Relaxed structures: Co2Ni2Cu

Biaxial strain was applied to Co2Ni2Cu in the (0001) plane. Positive strain is tensile. Indices refer to the conventional cell of the ordered crystal (R-3m). The atoms and the rest of the lattice relaxed, so that the only stress is the imposed one.

Co2Ni2Cu (R-3m), -3% biaxial strain in the (0001) plane, spin-polarized, relaxed in PBEsol:
{"group": "R-3m", "cell": {"a": 2.379, "c": 30.961}, "sites": [["Co", "6c", 0, 0, 0.4018], ["Cu", "3a", 0, 0, 0], ["Ni", "6c", 0, 0, 0.1999]]}

Co2Ni2Cu (R-3m), -1.5% biaxial strain in the (0001) plane, spin-polarized, relaxed in PBEsol:
{"group": "R-3m", "cell": {"a": 2.416, "c": 30.695}, "sites": [["Co", "6c", 0, 0, 0.4018], ["Cu", "3a", 0, 0, 0], ["Ni", "6c", 0, 0, 0.2]]}

Co2Ni2Cu (R-3m), +1.5% biaxial strain in the (0001) plane, spin-polarized, relaxed in PBEsol:
{"group": "R-3m", "cell": {"a": 2.489, "c": 30.173}, "sites": [["Co", "6c", 0, 0, 0.4018], ["Cu", "3a", 0, 0, 0], ["Ni", "6c", 0, 0, 0.2001]]}

Co2Ni2Cu (R-3m), +3% biaxial strain in the (0001) plane, spin-polarized, relaxed in PBEsol:
{"group": "R-3m", "cell": {"a": 2.526, "c": 29.915}, "sites": [["Co", "6c", 0, 0, 0.4019], ["Cu", "3a", 0, 0, 0], ["Ni", "6c", 0, 0, 0.2001]]}

Co2Ni2Cu (R-3m), +3% biaxial strain in the (0001) plane, other dimensions held, spin-polarized, relaxed in PBEsol:
{"group": "R-3m", "cell": {"a": 2.526, "c": 30.433}, "sites": [["Co", "6c", 0, 0, 0.402], ["Cu", "3a", 0, 0, 0], ["Ni", "6c", 0, 0, 0.2001]]}
